Relaxed structures: Co2NiAl

In Co2NiAl, one Al atom in 8 was replaced by Ga, Cd or Sn. All runs used one cell of 32 atoms, in which the atoms and the lattice relaxed.

Ga substituting for Al in Co2NiAl (P4/mmm), 1 in 8, spin-polarized, relaxed in PBEsol:
{"group": "I4/mmm", "cell": {"a": 9.763, "c": 7.376}, "sites": [["Al", "2b", 0, 0, 0.5], ["Al", "4c", 0, 0.5, 0], ["Al", "8h", 0.2495, 0.2495, 0.5], ["Co", "16k", 0.1251, 0.3749, 0.25], ["Co", "16m", 0.1251, 0.1251, 0.2498], ["Ga", "2a", 0, 0, 0], ["Ni", "8i", 0, 0.2503, 0], ["Ni", "8j", 0, 0.2498, 0.5]]}

Ga substituting for Al in Co2NiAl (P4/mmm), 1 in 8, spin-polarized, relaxed in r2SCAN:
{"group": "I4/mmm", "cell": {"a": 9.704, "c": 7.657}, "sites": [["Al", "2b", 0, 0, 0.5], ["Al", "4c", 0, 0.5, 0], ["Al", "8h", 0.2495, 0.2495, 0.5], ["Co", "16k", 0.1251, 0.3749, 0.25], ["Co", "16m", 0.1252, 0.1252, 0.25], ["Ga", "2a", 0, 0, 0], ["Ni", "8i", 0, 0.25, 0], ["Ni", "8j", 0, 0.2495, 0.5]]}

Cd substituting for Al in Co2NiAl (P4/mmm), 1 in 8, spin-polarized, relaxed in PBEsol:
{"group": "I4/mmm", "cell": {"a": 9.802, "c": 7.439}, "sites": [["Al", "2b", 0, 0, 0.5], ["Al", "4c", 0, 0.5, 0], ["Al", "8h", 0.2485, 0.2485, 0], ["Cd", "2a", 0, 0, 0], ["Co", "16k", 0.1246, 0.3754, 0.25], ["Co", "16m", 0.1282, 0.1282, 0.2553], ["Ni", "8i", 0, 0.2572, 0], ["Ni", "8j", 0, 0.2508, 0.5]]}

Cd substituting for Al in Co2NiAl (P4/mmm), 1 in 8, spin-polarized, relaxed in r2SCAN:
{"group": "I4/mmm", "cell": {"a": 9.742, "c": 7.733}, "sites": [["Al", "2b", 0, 0, 0.5], ["Al", "4c", 0, 0.5, 0], ["Al", "8h", 0.249, 0.249, 0], ["Cd", "2a", 0, 0, 0], ["Co", "16k", 0.1245, 0.3755, 0.25], ["Co", "16m", 0.1279, 0.1279, 0.2546], ["Ni", "8i", 0, 0.2587, 0], ["Ni", "8j", 0, 0.2513, 0.5]]}

Sn substituting for Al in Co2NiAl (P4/mmm), 1 in 8, spin-polarized, relaxed in PBEsol:
{"group": "I4/mmm", "cell": {"a": 9.832, "c": 7.391}, "sites": [["Al", "2b", 0, 0, 0.5], ["Al", "4c", 0, 0.5, 0], ["Al", "8h", 0.2494, 0.2494, 0], ["Co", "16k", 0.1242, 0.3758, 0.25], ["Co", "16m", 0.1285, 0.1285, 0.2549], ["Ni", "8i", 0, 0.2566, 0], ["Ni", "8j", 0, 0.2506, 0.5], ["Sn", "2a", 0, 0, 0]]}

Sn substituting for Al in Co2NiAl (P4/mmm), 1 in 8, spin-polarized, relaxed in r2SCAN:
{"group": "I4/mmm", "cell": {"a": 9.768, "c": 7.69}, "sites": [["Al", "2b", 0, 0, 0.5], ["Al", "4c", 0, 0.5, 0], ["Al", "8h", 0.2498, 0.2498, 0], ["Co", "16k", 0.1241, 0.3759, 0.25], ["Co", "16m", 0.1283, 0.1283, 0.2545], ["Ni", "8i", 0, 0.2578, 0], ["Ni", "8j", 0, 0.2517, 0.5], ["Sn", "2a", 0, 0, 0]]}
